Relaxed structures: NaCd2InS4

In NaCd2InS4, a fraction x of the Na atoms was replaced by Cu. Every composition used one cell of 16 atoms with 2 of these sites, and the atoms and the lattice relaxed.

NaCd2InS4 (started in I-42m), relaxed in WC (GPAW):
{"group": "Fmm2", "cell": {"a": 8.53, "b": 8.531, "c": 11.202}, "sites": [["Cd", "8b", 0.25, 0.25, 0.25], ["In", "4a", 0, 0, 0.5], ["Na", "4a", 0, 0, 0], ["S", "8c", 0, 0.2338, 0.6287], ["S", "8d", 0.2338, 0, 0.3713]]}

NaCuCd4In2S8 (Amm2), relaxed in WC (GPAW):
{"group": "Amm2", "cell": {"a": 8.21, "b": 8.179, "c": 11.416}, "sites": [["Cd", "8f", 0.2403, 0.2456, 0.2503], ["Cu", "2a", 0, 0, 0.001], ["In", "2a", 0, 0, 0.5013], ["In", "2b", 0.5, 0, 0.9973], ["Na", "2b", 0.5, 0, 0.5018], ["S", "4c", 0.237, 0, 0.6294], ["S", "4c", 0.2376, 0, 0.1135], ["S", "4d", 0, 0.2394, 0.8885], ["S", "4e", 0.5, 0.2404, 0.8673]]}

NaCuCd4In2S8 (Amm2), relaxed in r2SCAN (VASP):
{"group": "Amm2", "cell": {"a": 8.277, "b": 8.251, "c": 11.511}, "sites": [["Cd", "8f", 0.241, 0.2464, 0.2502], ["Cu", "2a", 0, 0, 0.0018], ["In", "2a", 0, 0, 0.5011], ["In", "2b", 0.5, 0, 0.9976], ["Na", "2b", 0.5, 0, 0.5011], ["S", "4c", 0.2373, 0, 0.6274], ["S", "4c", 0.2397, 0, 0.1133], ["S", "4d", 0, 0.2411, 0.8888], ["S", "4e", 0.5, 0.2399, 0.8693]]}

CuCd2InS4 (Fmm2), relaxed in PBEsol (VASP):
{"group": "Fmm2", "cell": {"a": 7.976, "b": 7.978, "c": 11.434}, "sites": [["Cd", "8b", 0.25, 0.25, 0.25], ["Cu", "4a", 0, 0, 0], ["In", "4a", 0, 0, 0.5], ["S", "8c", 0, 0.2353, 0.1151], ["S", "8d", 0.2352, 0, 0.8849]]}

CuCd2InS4 (Fmm2), relaxed in WC (GPAW):
{"group": "Fmm2", "cell": {"a": 7.97, "b": 7.971, "c": 11.414}, "sites": [["Cd", "8b", 0.25, 0.25, 0.25], ["Cu", "4a", 0, 0, 0], ["In", "4a", 0, 0, 0.5], ["S", "8c", 0, 0.2358, 0.1157], ["S", "8d", 0.2357, 0, 0.8843]]}

CuCd2InS4 (Fmm2), relaxed in r2SCAN (VASP):
{"group": "Fmm2", "cell": {"a": 8.038, "b": 8.039, "c": 11.525}, "sites": [["Cd", "8b", 0.25, 0.25, 0.25], ["Cu", "4a", 0, 0, 0.0002], ["In", "4a", 0, 0, 0.4999], ["S", "8c", 0, 0.2375, 0.115], ["S", "8d", 0.2373, 0, 0.885]]}
